Relaxed structures: BaScO2I

Films of BaScO2I with (100) faces were cut to different thicknesses. Each has the bulk's composition, and bare surfaces. The in-plane lattice was held at the bulk's, and all atoms relaxed.

The (100) surface of BaScO2I (Cmcm), 6.0 Å film, relaxed in PBEsol:
20
Lattice="5.6541 0 0 0 13.7273 0 0 0 18.6558" pbc="T T F"
O 0 6.864 6.081
O 2.827 6.864 6.081
Sc 4.241 6.289 7.164
Sc 1.414 7.438 7.164
I 1.414 3.197 7.389
I 4.241 10.53 7.389
Ba 4.241 1.488 8.666
O 0 6.864 8.741
O 2.827 6.864 8.741
Ba 1.414 12.239 8.666
O 0 0 9.914
O 2.827 0 9.914
Ba 1.414 5.376 9.989
Ba 4.241 8.352 9.989
I 4.241 3.666 11.267
I 1.414 10.061 11.267
Sc 1.414 0.574 11.491
Sc 4.241 13.153 11.491
O 0 0 12.575
O 2.827 0 12.575

The (100) surface of BaScO2I (Cmcm), 9.1 Å film, relaxed in PBEsol:
30
Lattice="5.6541 0 0 0 13.7273 0 0 0 21.6772" pbc="T T F"
O 0 6.864 6.541
O 2.827 6.864 6.541
I 1.414 3.039 7.443
I 4.241 10.688 7.443
Sc 4.241 6.386 7.704
Sc 1.414 7.342 7.704
Ba 4.241 1.449 8.001
Ba 1.414 12.278 8.001
O 0 6.864 9.209
O 2.827 6.864 9.209
O 0 0 9.529
O 2.827 0 9.529
Sc 1.414 0.666 10.839
I 4.241 3.168 10.839
Ba 1.414 5.63 10.839
Ba 4.241 8.097 10.839
I 1.414 10.56 10.839
Sc 4.241 13.061 10.839
O 0 0 12.149
O 2.827 0 12.149
O 0 6.864 12.469
O 2.827 6.864 12.469
Ba 4.241 1.449 13.676
Ba 1.414 12.278 13.676
Sc 4.241 6.386 13.973
Sc 1.414 7.342 13.973
I 1.414 3.039 14.234
I 4.241 10.688 14.234
O 0 6.864 15.136
O 2.827 6.864 15.136

The (100) surface of BaScO2I (Cmcm), 12.1 Å film, relaxed in PBEsol:
40
Lattice="5.6541 0 0 0 13.7273 0 0 0 24.6986" pbc="T T F"
O 0 6.864 5.405
O 2.827 6.864 5.405
Sc 4.241 6.338 6.519
Sc 1.414 7.39 6.519
I 1.414 2.243 7.48
I 4.241 11.485 7.48
O 0 6.864 8.065
O 2.827 6.864 8.065
Ba 4.241 1.214 9.004
Ba 1.414 12.514 9.004
Ba 1.414 5.541 9.558
Ba 4.241 8.186 9.558
O 0 0 10.66
O 2.827 0 10.66
I 4.241 3.686 11.095
I 1.414 10.041 11.095
O 0 6.864 11.395
O 2.827 6.864 11.395
Sc 1.414 0.616 12.07
Sc 4.241 13.111 12.07
Sc 4.241 6.247 12.629
Sc 1.414 7.48 12.629
O 0 0 13.304
O 2.827 0 13.304
I 1.414 3.177 13.604
I 4.241 10.55 13.604
O 0 6.864 14.038
O 2.827 6.864 14.038
Ba 4.241 1.322 15.14
Ba 1.414 12.405 15.14
Ba 1.414 5.65 15.695
Ba 4.241 8.077 15.695
O 0 0 16.633
O 2.827 0 16.633
I 4.241 4.621 17.219
I 1.414 9.106 17.219
Sc 1.414 0.526 18.18
Sc 4.241 13.201 18.18
O 0 0 19.294
O 2.827 0 19.294
